Relaxed structures: Na4Ag2SbAs

In Na4Ag2SbAs, every Ag atom was replaced by Au or Hg. Each began in the structure of Na4Ag2SbAs, and the atoms and the lattice relaxed within its symmetry.

Na4Au2SbAs (Amm2), held on the lattice of Na4Ag2SbAs, relaxed in PBE (VASP):
{"group": "Amm2", "cell": {"a": 5.756, "b": 9.129, "c": 7.658}, "sites": [["As", "2a", 0, 0, 0.2125], ["Au", "4c", 0.25, 0, 0.4867], ["Na", "4d", 0, 0.1851, 0.8534], ["Na", "4e", 0.5, 0.1751, 0.1595], ["Sb", "2b", 0.5, 0, 0.7884]]}
